Relaxed structures: AgInGeSe4

In AgInGeSe4, every In atom was replaced by Al, Ga or Tl. Each began in the structure of AgInGeSe4, and the atoms and the lattice relaxed within its symmetry.

AgInGeSe4 (I-4), relaxed in r2SCAN:
{"group": "I-4", "cell": {"a": 5.831, "c": 10.994}, "sites": [["Ag", "2a", 0, 0, 0], ["Ge", "2b", 0, 0, 0.5], ["In", "2d", 0, 0.5, 0.75], ["Se", "8g", 0.2044, 0.2526, 0.3692]]}

AgAlGeSe4 (I-4), relaxed in r2SCAN:
{"group": "I-4", "cell": {"a": 5.853, "c": 10.405}, "sites": [["Ag", "2a", 0, 0, 0], ["Al", "2d", 0, 0.5, 0.75], ["Ge", "2b", 0, 0, 0.5], ["Se", "8g", 0.2259, 0.2332, 0.3623]]}

AgTlGeSe4 (I-4), relaxed in PBEsol:
{"group": "I-4", "cell": {"a": 5.67, "c": 11.196}, "sites": [["Ag", "2a", 0, 0, 0], ["Ge", "2b", 0, 0, 0.5], ["Se", "8g", 0.1905, 0.2742, 0.3696], ["Tl", "2d", 0, 0.5, 0.75]]}

AgTlGeSe4 (I-4), held on the lattice of AgInGeSe4, relaxed in r2SCAN:
{"group": "I-4", "cell": {"a": 5.832, "c": 10.993}, "sites": [["Ag", "2a", 0, 0, 0], ["Ge", "2b", 0, 0, 0.5], ["Se", "8g", 0.1948, 0.2617, 0.3708], ["Tl", "2d", 0, 0.5, 0.75]]}

AgTlGeSe4 (I-4), held on the lattice of AgInGeSe4, relaxed in PBEsol:
{"group": "I-4", "cell": {"a": 5.696, "c": 10.965}, "sites": [["Ag", "2a", 0, 0, 0], ["Ge", "2b", 0, 0, 0.5], ["Se", "8g", 0.1897, 0.2747, 0.3683], ["Tl", "2d", 0, 0.5, 0.75]]}
